Relaxed structures: Ti4Fe5Ga

Films of Ti4Fe5Ga with (110) faces were cut to different thicknesses. Each has the bulk's composition, and bare surfaces. The in-plane lattice was held at the bulk's, and all atoms relaxed.

The (110) surface of Ti4Fe5Ga (P4/mmm), 4.1 Å film, spin-polarized, relaxed in r2SCAN (doubtful):
20
Lattice="14.4764 0 0 0 4.1473 0 0 0 15.0619" pbc="T T F"
Ga 7.238 2.074 5.965
Ti 1.504 2.074 6.322
Ti 4.539 2.074 6.308
Ti 9.938 2.074 6.308
Ti 12.972 2.074 6.322
Fe 5.977 0 6.744
Fe 8.499 0 6.744
Fe 0 0 6.768
Fe 3.012 0 6.778
Fe 11.464 0 6.778
Fe 0 2.074 8.294
Fe 3.012 2.074 8.284
Fe 5.977 2.074 8.318
Fe 8.499 2.074 8.318
Fe 11.464 2.074 8.284
Ti 1.504 0 8.74
Ti 12.972 0 8.74
Ti 4.539 0 8.754
Ti 9.938 0 8.754
Ga 7.238 0 9.097

The (110) surface of Ti4Fe5Ga (P4/mmm), 4.1 Å film, spin-polarized, relaxed in PBEsol (doubtful):
20
Lattice="14.3653 0 0 0 4.1238 0 0 0 15.0619" pbc="T T F"
Ga 7.183 2.062 6.027
Ti 1.449 2.062 6.446
Ti 4.496 2.062 6.388
Ti 9.87 2.062 6.388
Ti 12.916 2.062 6.446
Fe 0 0 6.745
Fe 3.004 0 6.798
Fe 5.93 0 6.771
Fe 8.435 0 6.771
Fe 11.362 0 6.798
Fe 0 2.062 8.317
Fe 3.004 2.062 8.264
Fe 5.93 2.062 8.291
Fe 8.435 2.062 8.291
Fe 11.362 2.062 8.264
Ti 1.449 0 8.616
Ti 12.916 0 8.616
Ti 4.496 0 8.674
Ti 9.87 0 8.674
Ga 7.183 0 9.035

The (110) surface of Ti4Fe5Ga (P4/mmm), 6.2 Å film, spin-polarized, relaxed in r2SCAN (doubtful):
30
Lattice="14.4764 0 0 0 4.1473 0 0 0 17.1238" pbc="T T F"
Ga 7.238 2.074 5.963
Ti 4.482 2.074 6.313
Ti 9.995 2.074 6.313
Ti 1.492 2.074 6.374
Ti 12.984 2.074 6.374
Fe 0 0 6.482
Fe 2.984 0 6.495
Fe 5.928 0 6.471
Fe 8.548 0 6.471
Fe 11.492 0 6.495
Ti 1.495 0 8.562
Ti 4.46 0 8.562
Ga 7.238 0 8.562
Ti 10.017 0 8.562
Ti 12.981 0 8.562
Fe 0 2.074 8.562
Fe 2.993 2.074 8.562
Fe 5.928 2.074 8.562
Fe 8.548 2.074 8.562
Fe 11.484 2.074 8.562
Fe 0 0 10.642
Fe 2.984 0 10.628
Fe 11.492 0 10.628
Fe 5.928 0 10.652
Fe 8.548 0 10.652
Ti 1.492 2.074 10.75
Ti 12.984 2.074 10.75
Ti 4.482 2.074 10.81
Ti 9.995 2.074 10.81
Ga 7.238 2.074 11.161

The (110) surface of Ti4Fe5Ga (P4/mmm), 6.2 Å film, spin-polarized, relaxed in PBEsol:
30
Lattice="14.3653 0 0 0 4.1238 0 0 0 17.1238" pbc="T T F"
Ga 7.183 2.062 6.175
Ti 4.44 2.062 6.438
Ti 9.925 2.062 6.438
Ti 1.472 2.062 6.479
Ti 12.894 2.062 6.479
Fe 0 0 6.633
Fe 2.966 0 6.618
Fe 5.884 0 6.582
Fe 8.481 0 6.582
Fe 11.4 0 6.618
Ti 1.471 0 8.562
Ti 4.402 0 8.562
Ga 7.183 0 8.562
Ti 9.963 0 8.562
Ti 12.895 0 8.562
Fe 0 2.062 8.562
Fe 2.912 2.062 8.562
Fe 5.765 2.062 8.562
Fe 8.601 2.062 8.562
Fe 11.453 2.062 8.562
Fe 0 0 10.491
Fe 2.966 0 10.506
Fe 5.884 0 10.541
Fe 8.481 0 10.541
Fe 11.4 0 10.506
Ti 1.472 2.062 10.645
Ti 12.894 2.062 10.645
Ti 4.44 2.062 10.685
Ti 9.925 2.062 10.685
Ga 7.183 2.062 10.949

The (110) surface of Ti4Fe5Ga (P4/mmm), 8.2 Å film, spin-polarized, relaxed in r2SCAN (doubtful):
40
Lattice="14.4764 0 0 0 4.1473 0 0 0 19.1857" pbc="T T F"
Ga 7.238 2.074 5.85
Ti 4.469 2.074 6.202
Ti 10.007 2.074 6.202
Ti 1.495 2.074 6.331
Ti 12.981 2.074 6.331
Fe 0 0 6.423
Fe 2.981 0 6.465
Fe 6.012 0 6.537
Fe 8.465 0 6.537
Fe 11.495 0 6.465
Fe 5.857 2.074 8.208
Fe 8.619 2.074 8.208
Ti 1.478 0 8.52
Ti 4.416 0 8.514
Ti 10.06 0 8.514
Ti 12.999 0 8.52
Fe 0 2.074 8.484
Fe 2.975 2.074 8.474
Fe 11.502 2.074 8.474
Ga 7.238 0 8.766
Ga 7.238 2.074 10.42
Fe 0 0 10.701
Fe 2.975 0 10.712
Fe 11.502 0 10.712
Ti 1.478 2.074 10.666
Ti 4.416 2.074 10.672
Ti 10.06 2.074 10.672
Ti 12.999 2.074 10.666
Fe 5.857 0 10.978
Fe 8.619 0 10.978
Fe 6.012 2.074 12.649
Fe 8.465 2.074 12.649
Fe 2.981 2.074 12.721
Fe 11.495 2.074 12.721
Fe 0 2.074 12.763
Ti 1.495 0 12.855
Ti 12.981 0 12.855
Ti 4.469 0 12.984
Ti 10.007 0 12.984
Ga 7.238 0 13.336

The (110) surface of Ti4Fe5Ga (P4/mmm), 8.2 Å film, spin-polarized, relaxed in PBEsol:
40
Lattice="14.3653 0 0 0 4.1238 0 0 0 19.1857" pbc="T T F"
Ga 7.183 2.062 6.164
Ti 4.416 2.062 6.429
Ti 9.949 2.062 6.429
Ti 1.463 2.062 6.466
Ti 12.902 2.062 6.466
Fe 0 0 6.638
Fe 2.946 0 6.642
Fe 11.42 0 6.642
Fe 5.952 0 6.65
Fe 8.414 0 6.65
Fe 5.766 2.062 8.433
Fe 8.599 2.062 8.433
Fe 0 2.062 8.541
Fe 2.91 2.062 8.53
Fe 11.455 2.062 8.53
Ti 1.464 0 8.558
Ti 4.383 0 8.559
Ti 9.982 0 8.559
Ti 12.901 0 8.558
Ga 7.183 0 8.718
Ga 7.183 2.062 10.468
Fe 0 0 10.644
Ti 1.464 2.062 10.628
Ti 4.383 2.062 10.627
Ti 9.982 2.062 10.627
Ti 12.901 2.062 10.628
Fe 2.91 0 10.656
Fe 11.455 0 10.656
Fe 5.766 0 10.753
Fe 8.599 0 10.753
Fe 0 2.062 12.547
Fe 2.946 2.062 12.543
Fe 5.952 2.062 12.535
Fe 8.414 2.062 12.535
Fe 11.42 2.062 12.543
Ti 1.463 0 12.72
Ti 12.902 0 12.72
Ti 4.416 0 12.757
Ti 9.949 0 12.757
Ga 7.183 0 13.021
